Relaxed structures: SnO

The amount of Ga in strained SnO was varied, by putting it in place of one Sn atom in cells of 32, 16 and 8 atoms. In each cell the atoms and the lattice normal to the strained plane relaxed.

SnO (Pmmn), under -1.6% of biaxial strain in the (100) plane, relaxed in rev-vdW-DF2 (VASP):
{"group": "Pmmn", "origin": 2, "cell": {"a": 3.777, "b": 3.931, "c": 4.672}, "sites": [["O", "2a", 0.25, 0.25, 0.9922], ["Sn", "2b", 0.25, 0.75, 0.754]]}

Ga substituting for Sn in SnO (Pmmn), under -1.6% of biaxial strain in the (100) plane, 6.25% Ga, relaxed in rev-vdW-DF2 (VASP):
{"group": "Fmm2", "cell": {"a": 15.107, "b": 15.43, "c": 9.344}, "sites": [["Ga", "4a", 0, 0, 0.76], ["O", "8c", 0, 0.1241, 0.8708], ["O", "8c", 0, 0.125, 0.3721], ["O", "8d", 0.123, 0, 0.8749], ["O", "8d", 0.1254, 0, 0.3755], ["O", "16e", 0.1248, 0.2498, 0.3776], ["O", "16e", 0.2498, 0.1246, 0.8736], ["Sn", "4a", 0, 0, 0.2499], ["Sn", "8b", 0.25, 0.25, 0.2523], ["Sn", "8c", 0, 0.2483, 0.7513], ["Sn", "8d", 0.2478, 0, 0.751], ["Sn", "16e", 0.1234, 0.1235, 0.9966], ["Sn", "16e", 0.1237, 0.1234, 0.5008]]}

Ga substituting for Sn in SnO (Pmmn), under -1.6% of biaxial strain in the (100) plane, 12.5% Ga, relaxed in rev-vdW-DF2 (VASP):
16
Lattice="-3.7768 -4.6718 3.8077 -3.7768 4.6718 -3.8077 3.7768 -4.6718 -3.8077" pbc="T T T"
Sn -1.888 -1.172 -3.808
O -3.776 -0.006 -3.808
O -0.001 -0.006 -3.808
O -1.888 -4.693 -1.908
O 1.888 -4.692 -1.923
Sn -3.777 -3.517 -1.904
Sn 0 -3.517 -1.904
O -5.665 -0.021 -1.9
O -1.888 -0.02 -1.885
Sn -3.777 1.154 -1.903
Sn -1.888 -5.852 0
Sn -5.665 -1.174 0
Ga -1.888 -0.982 0
O -3.754 -0.008 0
O -0.023 -0.008 0
Sn -3.777 -3.517 1.904

Ga substituting for Sn in SnO (Pmmn), under -1.6% of biaxial strain in the (100) plane, 25% Ga, relaxed in rev-vdW-DF2 (VASP):
8
Lattice="-3.7768 0 -3.725 -3.7768 0 3.725 3.7768 4.6718 0" pbc="T T T"
Sn -3.777 1.15 -1.863
O 1.888 4.652 -1.831
Sn -1.888 3.477 0
Ga 1.888 3.696 0
O -3.801 4.628 0
O 0.024 4.628 0
O 1.888 4.652 1.831
Sn -3.777 1.15 1.863
